Computed properties of Y3RhAlIn2Ge2 (Ama2)

Y3RhAlIn2Ge2 was modelled from Y3RhAl3Ge2 (P-62m) by replacing 66.7% of the Al by In in an ordered pattern.

We optimised the atoms and lattice with plane-wave r2SCAN in our DFT code, keeping the symmetry. We then ran the hybrid HSE06 (our DFT code) on the result. For comparison we relaxed it with PBEsol (our DFT code) and the machine-learned potential PET-OMAD-S.

Computing times, on virtual CPUs of a shared Intel Xeon server
Method | k-points | One run
r2SCAN (our DFT code) | 5×5×4 | 4.3 min on 2 CPUs
r2SCAN (VASP) | 5×5×4 | not given
PBEsol (our DFT code) | 5×5×4 | 3.3 min on 2 CPUs
r2SCAN+rVV10 (our DFT code) | 5×5×4 | 2.6 min on 2 CPUs
HSE06 (our DFT code) | 5×5×4 | 3.6 min on 12 CPUs
PET-OMAD-S | n/a | under 1 s on 1 CPU
One run is the wall time to compute the 18-atom cell from scratch, at fixed geometry with those k-points, plus any analysis of its bands, orbitals and charges, which differs between methods.

HSE06 tends to make a metal's bands too wide and its moments too large, so a GGA is often nearer to measurement. The density of states is a broadened average over interpolated bands, and can be 20% or more from the value at the Fermi level itself.

data_Y3RhAlIn2Ge2
_symmetry_space_group_name_H-M 'Ama2'
_symmetry_Int_Tables_number 40
_cell_length_a 8.576
_cell_length_b 12.339
_cell_length_c 7.188
_cell_angle_alpha 90
_cell_angle_beta 90
_cell_angle_gamma 90
loop_
_atom_site_label
_atom_site_fract_x
_atom_site_fract_y
_atom_site_fract_z
In1 0.75 0.1221 0.1259
Al1 0.25 0.1135 0.1139
In2 0.25 0.0023 0.7599
Ge1 0.25 0.1642 0.4842
Ge2 0.25 0.3244 0.0081
Y1 0.0005 0.2045 0.7957
Y2 0 0 0.4072
Rh1 0 0 0.0096

At 0 K, PET-OMAD-S finds no imaginary vibration at the zone centre. Its r2SCAN energy of mixing from Y3RhAl3Ge2 and Y3RhIn3Ge2 in the P-62m structure is +4 meV/atom.

Method | Formation energy (eV/atom) | Volume per atom (Å³) | Bulk modulus (GPa) | Density of states within 0.4 eV of E_F (states/eV per atom)
r2SCAN | −0.885 | 21.13 | n/a | 0.31
HSE06 | n/a | n/a | n/a | 0.25
PBEsol | −0.831 | 20.57 | n/a | 0.32
PET-OMAD-S | −0.823 | 20.63 | 84 | n/a

It has no band gap in r2SCAN. It has none in HSE06 either.